Relaxed structures: Ba3PbO

In Ba3PbO, every Ba atom was replaced by Ca or Sr. Each began in the structure of Ba3PbO, and the atoms and the lattice relaxed within its symmetry.

Ba3PbO (Pm-3m), relaxed in rSCAN (GPAW):
{"group": "Pm-3m", "cell": {"a": 5.51}, "sites": [["Ba", "3c", 0, 0.5, 0.5], ["O", "1b", 0.5, 0.5, 0.5], ["Pb", "1a", 0, 0, 0]]}

Ba3PbO (Pm-3m), relaxed in PBE (CP2K):
{"group": "Pm-3m", "cell": {"a": 5.594}, "sites": [["Ba", "3c", 0, 0.5, 0.5], ["O", "1b", 0.5, 0.5, 0.5], ["Pb", "1a", 0, 0, 0]]}

Ca3PbO (Pm-3m), relaxed in WC (GPAW):
{"group": "Pm-3m", "cell": {"a": 4.805}, "sites": [["Ca", "3c", 0, 0.5, 0.5], ["O", "1b", 0.5, 0.5, 0.5], ["Pb", "1a", 0, 0, 0]]}

Ca3PbO (Pm-3m), relaxed in PBE (CP2K):
{"group": "Pm-3m", "cell": {"a": 4.909}, "sites": [["Ca", "3c", 0, 0.5, 0.5], ["O", "1b", 0.5, 0.5, 0.5], ["Pb", "1a", 0, 0, 0]]}

Sr3PbO (Pm-3m), relaxed in WC (GPAW):
{"group": "Pm-3m", "cell": {"a": 5.124}, "sites": [["O", "1b", 0.5, 0.5, 0.5], ["Pb", "1a", 0, 0, 0], ["Sr", "3c", 0, 0.5, 0.5]]}

Sr3PbO (Pm-3m), relaxed in PBE (CP2K):
{"group": "Pm-3m", "cell": {"a": 5.25}, "sites": [["O", "1b", 0.5, 0.5, 0.5], ["Pb", "1a", 0, 0, 0], ["Sr", "3c", 0, 0.5, 0.5]]}

Ca3PbO (Pm-3m), held on the lattice of Ba3PbO, relaxed in WC (GPAW):
{"group": "Pm-3m", "cell": {"a": 5.436}, "sites": [["Ca", "3c", 0, 0.5, 0.5], ["O", "1b", 0.5, 0.5, 0.5], ["Pb", "1a", 0, 0, 0]]}

Ca3PbO (Pm-3m), held on the lattice of Ba3PbO, relaxed in PBE (CP2K):
{"group": "Pm-3m", "cell": {"a": 5.594}, "sites": [["Ca", "3c", 0, 0.5, 0.5], ["O", "1b", 0.5, 0.5, 0.5], ["Pb", "1a", 0, 0, 0]]}
